Relaxed structures: Ta7Mo

In Ta7Mo, every Ta atom was replaced by V, Zr or Hf. Each began in the structure of Ta7Mo, and the atoms and the lattice relaxed within its symmetry.

V7Mo (I4/mmm), relaxed in PBEsol (Quantum ESPRESSO):
{"group": "I4/mmm", "cell": {"a": 4.213, "c": 11.895}, "sites": [["Mo", "2b", 0, 0, 0.5], ["V", "2a", 0, 0, 0], ["V", "4e", 0, 0, 0.2454], ["V", "8g", 0, 0.5, 0.126]]}

Zr7Mo (I4/mmm), unstable to distortion according to a learned potential, relaxed in PBEsol (Quantum ESPRESSO):
{"group": "I4/mmm", "cell": {"a": 4.844, "c": 14.224}, "sites": [["Mo", "2b", 0, 0, 0.5], ["Zr", "2a", 0, 0, 0], ["Zr", "4e", 0, 0, 0.2491], ["Zr", "8g", 0, 0.5, 0.1143]]}

Hf7Mo (I4/mmm), unstable to distortion according to a learned potential, relaxed in PBEsol (Quantum ESPRESSO):
{"group": "I4/mmm", "cell": {"a": 4.818, "c": 14.084}, "sites": [["Hf", "2a", 0, 0, 0], ["Hf", "4e", 0, 0, 0.2467], ["Hf", "8g", 0, 0.5, 0.1136], ["Mo", "2b", 0, 0, 0.5]]}

Hf7Mo (I4/mmm), held on the lattice of Ta7Mo, relaxed in r2SCAN (VASP):
{"group": "I4/mmm", "cell": {"a": 4.648, "c": 13.141}, "sites": [["Hf", "2a", 0, 0, 0], ["Hf", "4e", 0, 0, 0.2483], ["Hf", "8g", 0, 0.5, 0.1165], ["Mo", "2b", 0, 0, 0.5]]}

Hf7Mo (I4/mmm), held on the lattice of Ta7Mo, relaxed in PBEsol (Quantum ESPRESSO):
{"group": "I4/mmm", "cell": {"a": 4.603, "c": 13.049}, "sites": [["Hf", "2a", 0, 0, 0], ["Hf", "4e", 0, 0, 0.2488], ["Hf", "8g", 0, 0.5, 0.1175], ["Mo", "2b", 0, 0, 0.5]]}
